Relaxed structures: NaLiZnO2

In NaLiZnO2 at 7.5 GPa, every Li atom was replaced by K, Cu, In or Au. Each began in the structure of NaLiZnO2, and the atoms and the lattice relaxed at 7.5 GPa within its symmetry.

NaKZnO2 (I4mm), at 7.5 GPa, relaxed in PBEsol (Quantum ESPRESSO):
{"group": "I4mm", "cell": {"a": 3.429, "c": 12.771}, "sites": [["K", "2a", 0, 0, 0.3274], ["Na", "2a", 0, 0, 0.6676], ["O", "2a", 0, 0, 0.1373], ["O", "2a", 0, 0, 0.8663], ["Zn", "2a", 0, 0, 0.0014]]}

NaInZnO2 (I4mm), at 7.5 GPa, relaxed in PBEsol (Quantum ESPRESSO):
{"group": "I4mm", "cell": {"a": 3.354, "c": 11.451}, "sites": [["In", "2a", 0, 0, 0.3485], ["Na", "2a", 0, 0, 0.6494], ["O", "2a", 0, 0, 0.1621], ["O", "2a", 0, 0, 0.8367], ["Zn", "2a", 0, 0, 0.0033]]}
